Relaxed structures: Bi2FeAlO6

One point defect at a time was put into Bi2FeAlO6: Al-on-Fe antisite; Bi vacancy; Fe-on-Bi antisite. The perfect cell has 40 atoms. Its lattice was held, and the atoms relaxed.

Bi2FeAlO6 (R-3), spin-polarized, not the ground state, relaxed in r2SCAN:
{"group": "R-3", "cell": {"a": 5.527, "c": 13.167}, "sites": [["Al", "3a", 0, 0, 0], ["Bi", "6c", 0, 0, 0.2302], ["Fe", "3b", 0, 0, 0.5], ["O", "18f", 0.0252, 0.4433, 0.7549]]}

Bi2FeAlO6 (R-3), spin-polarized, not the ground state, relaxed in PBEsol:
{"group": "R-3", "cell": {"a": 5.513, "c": 13.109}, "sites": [["Al", "3a", 0, 0, 0], ["Bi", "6c", 0, 0, 0.2326], ["Fe", "3b", 0, 0, 0.5], ["O", "18f", 0.0232, 0.4401, 0.7542]]}

Bi2FeAlO6 (R-3), spin-polarized, not the ground state, relaxed in r2SCAN+rVV10:
{"group": "R-3", "cell": {"a": 5.507, "c": 13.096}, "sites": [["Al", "3a", 0, 0, 0], ["Bi", "6c", 0, 0, 0.2321], ["Fe", "3b", 0, 0, 0.5], ["O", "18f", 0.024, 0.4425, 0.7544]]}

A neutral Al-on-Fe antisite in Bi2FeAlO6 (R-3), 40-atom cell, spin-polarized, not the ground state, relaxed in r2SCAN:
{"group": "R-3", "cell": {"a": 11.054, "c": 13.167}, "sites": [["Al", "3a", 0, 0, 0], ["Al", "3b", 0, 0, 0.5], ["Al", "9e", 0, 0.5, 0], ["Bi", "6c", 0, 0, 0.2213], ["Bi", "18f", 0.0134, 0.4857, 0.2409], ["Fe", "9d", 0, 0.5, 0.5], ["O", "18f", 0.0128, 0.728, 0.7318], ["O", "18f", 0.0242, 0.7878, 0.2336], ["O", "18f", 0.0315, 0.8803, 0.9102], ["O", "18f", 0.0783, 0.9052, 0.4224]]}

A neutral Al-on-Fe antisite in Bi2FeAlO6 (R-3), 40-atom cell, spin-polarized, not the ground state, relaxed in PBEsol:
{"group": "R-3", "cell": {"a": 11.026, "c": 13.109}, "sites": [["Al", "3a", 0, 0, 0], ["Al", "3b", 0, 0, 0.5], ["Al", "9e", 0, 0.5, 0], ["Bi", "6c", 0, 0, 0.2248], ["Bi", "18f", 0.013, 0.491, 0.2425], ["Fe", "9d", 0, 0.5, 0.5], ["O", "18f", 0.0141, 0.7265, 0.7312], ["O", "18f", 0.0231, 0.7901, 0.2337], ["O", "18f", 0.0276, 0.8764, 0.9107], ["O", "18f", 0.0835, 0.9107, 0.4214]]}

A neutral Al-on-Fe antisite in Bi2FeAlO6 (R-3), 40-atom cell, spin-polarized, not the ground state, relaxed in r2SCAN+rVV10:
{"group": "R-3", "cell": {"a": 11.015, "c": 13.096}, "sites": [["Al", "3a", 0, 0, 0], ["Al", "3b", 0, 0, 0.5], ["Al", "9e", 0, 0.5, 0], ["Bi", "6c", 0, 0, 0.2232], ["Bi", "18f", 0.0132, 0.4879, 0.2417], ["Fe", "9d", 0, 0.5, 0.5], ["O", "18f", 0.0126, 0.7272, 0.7319], ["O", "18f", 0.0236, 0.7885, 0.2338], ["O", "18f", 0.0306, 0.8792, 0.9105], ["O", "18f", 0.0808, 0.908, 0.4219]]}

A neutral Bi vacancy in Bi2FeAlO6 (R-3), 40-atom cell, spin-polarized, not the ground state, relaxed in r2SCAN:
{"group": "R3", "cell": {"a": 11.054, "c": 13.167}, "sites": [["Al", "3a", 0, 0, 0.0052], ["Al", "9b", 0.0148, 0.5065, 0.0051], ["Bi", "3a", 0, 0, 0.7657], ["Bi", "9b", 0.0068, 0.5036, 0.7746], ["Bi", "9b", 0.1706, 0.3421, 0.5704], ["Fe", "3a", 0, 0, 0.499], ["Fe", "9b", 0.1693, 0.8247, 0.8355], ["O", "9b", 0.014, 0.2912, 0.2466], ["O", "9b", 0.0167, 0.7784, 0.2427], ["O", "9b", 0.0467, 0.8905, 0.9081], ["O", "9b", 0.0469, 0.1657, 0.4248], ["O", "9b", 0.0548, 0.6797, 0.4181], ["O", "9b", 0.1231, 0.4373, 0.4242], ["O", "9b", 0.1586, 0.1123, 0.576], ["O", "9b", 0.1717, 0.0545, 0.0732]]}

A neutral Bi vacancy in Bi2FeAlO6 (R-3), 40-atom cell, spin-polarized, not the ground state, relaxed in PBEsol:
{"group": "R3", "cell": {"a": 11.026, "c": 13.109}, "sites": [["Al", "3a", 0, 0, 0.0042], ["Al", "9b", 0.0125, 0.5053, 0.0042], ["Bi", "3a", 0, 0, 0.7628], ["Bi", "9b", 0.0067, 0.5036, 0.7722], ["Bi", "9b", 0.1704, 0.8295, 0.5715], ["Fe", "3a", 0, 0, 0.5], ["Fe", "9b", 0.1693, 0.8253, 0.8361], ["O", "9b", 0.0132, 0.2909, 0.2468], ["O", "9b", 0.0145, 0.7782, 0.2426], ["O", "9b", 0.0457, 0.1655, 0.4257], ["O", "9b", 0.048, 0.8896, 0.9088], ["O", "9b", 0.0537, 0.6795, 0.4174], ["O", "9b", 0.1232, 0.4394, 0.4238], ["O", "9b", 0.159, 0.1134, 0.5782], ["O", "9b", 0.1734, 0.0559, 0.0729]]}

A neutral Bi vacancy in Bi2FeAlO6 (R-3), 40-atom cell, spin-polarized, not the ground state, relaxed in r2SCAN+rVV10:
{"group": "R3", "cell": {"a": 11.015, "c": 13.096}, "sites": [["Al", "3a", 0, 0, 0.0045], ["Al", "9b", 0.0137, 0.5061, 0.0046], ["Bi", "3a", 0, 0, 0.7623], ["Bi", "9b", 0.008, 0.5047, 0.7728], ["Bi", "9b", 0.1703, 0.3412, 0.5721], ["Fe", "3a", 0, 0, 0.4989], ["Fe", "9b", 0.1693, 0.8259, 0.836], ["O", "9b", 0.0133, 0.2912, 0.2469], ["O", "9b", 0.0166, 0.7794, 0.2423], ["O", "9b", 0.0472, 0.1659, 0.4252], ["O", "9b", 0.0473, 0.89, 0.9089], ["O", "9b", 0.0544, 0.6783, 0.417], ["O", "9b", 0.123, 0.4383, 0.4238], ["O", "9b", 0.1585, 0.1123, 0.5779], ["O", "9b", 0.1719, 0.0545, 0.073]]}

A neutral Fe-on-Bi antisite in Bi2FeAlO6 (R-3), 40-atom cell, spin-polarized, not the ground state, relaxed in r2SCAN:
{"group": "R3", "cell": {"a": 11.054, "c": 13.167}, "sites": [["Al", "3a", 0, 0, 0.9958], ["Al", "9b", 0.0098, 0.5027, 0.0013], ["Bi", "3a", 0, 0, 0.768], ["Bi", "9b", 0.0019, 0.5009, 0.7715], ["Bi", "9b", 0.1638, 0.3335, 0.5661], ["Fe", "3a", 0, 0, 0.2023], ["Fe", "3a", 0, 0, 0.498], ["Fe", "9b", 0.1685, 0.3388, 0.8344], ["O", "9b", 0.0059, 0.2894, 0.2489], ["O", "9b", 0.0157, 0.8244, 0.244], ["O", "9b", 0.0413, 0.8865, 0.9085], ["O", "9b", 0.0476, 0.6785, 0.4217], ["O", "9b", 0.0539, 0.1789, 0.4285], ["O", "9b", 0.1237, 0.4429, 0.4224], ["O", "9b", 0.1523, 0.042, 0.0849], ["O", "9b", 0.1903, 0.1314, 0.58]]}

A neutral Fe-on-Bi antisite in Bi2FeAlO6 (R-3), 40-atom cell, spin-polarized, not the ground state, relaxed in PBEsol:
{"group": "R3", "cell": {"a": 11.026, "c": 13.109}, "sites": [["Al", "3a", 0, 0, 0.9955], ["Al", "9b", 0.0099, 0.5028, 0.0017], ["Bi", "3a", 0, 0, 0.7651], ["Bi", "9b", 0.0009, 0.4982, 0.236], ["Bi", "9b", 0.003, 0.5006, 0.7701], ["Fe", "3a", 0, 0, 0.2039], ["Fe", "3a", 0, 0, 0.4976], ["Fe", "9b", 0.1681, 0.3377, 0.8344], ["O", "9b", 0.0041, 0.2892, 0.25], ["O", "9b", 0.0165, 0.8271, 0.2436], ["O", "9b", 0.0403, 0.8846, 0.9086], ["O", "9b", 0.0461, 0.6777, 0.4203], ["O", "9b", 0.0528, 0.1788, 0.4291], ["O", "9b", 0.1236, 0.4451, 0.421], ["O", "9b", 0.1537, 0.0423, 0.0836], ["O", "9b", 0.1893, 0.1316, 0.5809]]}

A neutral Fe-on-Bi antisite in Bi2FeAlO6 (R-3), 40-atom cell, spin-polarized, not the ground state, relaxed in r2SCAN+rVV10:
{"group": "R3", "cell": {"a": 11.015, "c": 13.096}, "sites": [["Al", "3a", 0, 0, 0.9958], ["Al", "9b", 0.0095, 0.503, 0.0012], ["Bi", "3a", 0, 0, 0.7663], ["Bi", "9b", 0.0001, 0.4968, 0.2348], ["Bi", "9b", 0.0011, 0.4999, 0.7693], ["Fe", "3a", 0, 0, 0.2035], ["Fe", "3a", 0, 0, 0.4987], ["Fe", "9b", 0.1693, 0.3388, 0.8344], ["O", "9b", 0.0054, 0.2892, 0.2495], ["O", "9b", 0.015, 0.8242, 0.2446], ["O", "9b", 0.0413, 0.8859, 0.9089], ["O", "9b", 0.047, 0.6774, 0.4206], ["O", "9b", 0.054, 0.179, 0.4284], ["O", "9b", 0.1235, 0.4436, 0.4219], ["O", "9b", 0.1527, 0.0417, 0.0846], ["O", "9b", 0.1892, 0.1306, 0.5802]]}
